Crystal record: ScPd2 (Fddd)

The starting structure is a calculated one, made by putting other elements into a structure from the Materials Project or the Crystallography Open Database and relaxing it with the learned potential PET-OMat.

Method
We optimised the atoms and lattice with plane-wave r2SCAN in our DFT code, keeping the symmetry. For comparison we relaxed it with PBEsol (our DFT code).

Computing times, on virtual CPUs of a shared AMD EPYC server
Method | k-points | One run
r2SCAN (our DFT code) | 9×9×9 | 70 s on 1 CPU
PBEsol (our DFT code) | 9×9×9 | 40 s on 1 CPU
r2SCAN+rVV10 (VASP) | 9×9×9 | not given
HSE06 (our DFT code) | 7×7×7 | 82 s on 4 CPUs
HSE12 (our DFT code) | 7×7×7 | 88 s on 4 CPUs
One run is the wall time to compute the 6-atom cell from scratch, at fixed geometry with those k-points, plus any analysis of its bands, orbitals and charges, which differs between methods.

The plasma energy is the unscreened one, from the bands' slopes on the Fermi surface, which was sampled on a fine grid of its own, and not on the k-mesh. It is not the plasmon's energy, which is shifted by transitions between bands. Among metals that have been measured, Drude fits to optical data mostly come within 10% of such values for simple and noble metals. They are up to about 40% lower for transition metals and their compounds, and lower still for strongly correlated ones. The mean over directions is a root mean square. The product ρλ of resistivity and mean free path follows from the Fermi surface alone, which was sampled on a fine grid of its own, and not on the k-mesh. It assumes one mean free path λ for all electrons, and gives neither ρ nor λ by itself. The smaller it is, the less resistivity a thin film's or wire's surfaces add. As a guide to real films it is rough: among metals that have been measured, fits to resistivity against thickness match it for some, and are larger for most, at times tenfold. The mean over directions is a harmonic one.

Structure
The crystal is orthorhombic (Fddd). Its primitive cell in extended XYZ format, in Å:
6
Lattice="0 4.1938 4.6769 2.5319 0 4.6769 2.5319 4.1938 0" pbc="T T T"
Sc 3.798 6.291 7.015
Sc 2.532 4.194 4.677
Pd 1.266 0.695 2.338
Pd 2.532 1.401 4.677
Pd 1.266 3.498 2.338
Pd 2.532 6.986 4.677

Properties
Method | Formation energy (eV/atom) | Volume per atom (Å³) | Drude plasma energy (mean over directions), in eV | Resistivity times mean free path, ρλ (mean over directions), in 10⁻¹⁶ Ω m²
r2SCAN | −0.873 | 16.55 | 3.77 | 17.7
PBEsol | −0.838 | 16.16 | 3.66 | 18.5

It has no band gap in r2SCAN. It has none in HSE06 or HSE12 either.

Stability
At 0 K, PBEsol finds it unstable, with imaginary vibration at the zone centre (down to 42i cm⁻¹).